Crystal record: HfZr2Pt4Bi4 (Ama2)

This crystal was built from HfZr2Pt4Sb4 (I-42m) by replacing Sb by Bi, then rearranging the Zr and Hf atoms into a pattern of space group Ama2.

Method
We optimised the atoms and lattice with plane-wave r2SCAN in VASP, keeping the symmetry. We then ran the hybrid HSE06 (VASP) on the result.

Computing times, on virtual CPUs of a shared Intel Xeon server
Method | k-points | One run
r2SCAN (VASP) | 3×3×3 | not given
r2SCAN (GPAW) | 3×3×3 | 30 min on 8 CPUs
MGGAC (VASP) | 3×3×3 | not given
revTPSS (VASP) | 3×3×3 | not given
CAM-B3LYP (VASP) | 2×2×2 | not given
HSE06 (VASP) | 2×2×2 | not given
One run is the wall time to compute the 22-atom cell from scratch, at fixed geometry with those k-points, plus any analysis of its bands, orbitals and charges, which differs between methods.

Spin-orbit coupling is left out of the properties listed below, though the crystal holds Bi and Pt.

Structure
data_HfZr2Pt4Bi4
_symmetry_space_group_name_H-M 'Ama2'
_symmetry_Int_Tables_number 40
_cell_length_a 9.231
_cell_length_b 9.234
_cell_length_c 12.685
_cell_angle_alpha 90
_cell_angle_beta 90
_cell_angle_gamma 90
loop_
_atom_site_label
_atom_site_fract_x
_atom_site_fract_y
_atom_site_fract_z
Zr1 0 0 0.9998
Hf1 0 0 0.5001
Bi1 0 0 0.2501
Bi2 0 0 0.7499
Bi3 0.25 0.25 0.4755
Bi4 0.25 0.2497 0.0246
Zr2 0.25 0.2497 0.75
Pt1 0.75 0.0212 0.118
Pt2 0.25 0.0205 0.6159
Pt3 0.5209 0.2474 0.383

Properties
Band gap (eV): r2SCAN gives 0.50, HSE06 gives 0.78
Formation energy (eV/atom): r2SCAN gives −0.760
Volume per atom (Å³): r2SCAN gives 24.57
Harmonic-mean electron mass (m_e): r2SCAN gives 0.234

In r2SCAN the gap is direct in this ordered cell; the conduction edge is mainly Bi s and Pt s. In GPAW, r2SCAN gives a band gap of 0.61 eV and a harmonic-mean electron mass of 0.317 m_e. CAM-B3LYP typically makes a semiconductor's gap 2.5 eV too wide. The hybrid CAM-B3LYP in the program VASP disagrees on the band gap, giving 3.02 eV.

Stability
At 0 K, the machine-learned potential MACE-MPA-0+D3(BJ) finds no imaginary vibration at the zone centre. In r2SCAN another ordering, of space group Fmm2, lies 4 meV/atom lower.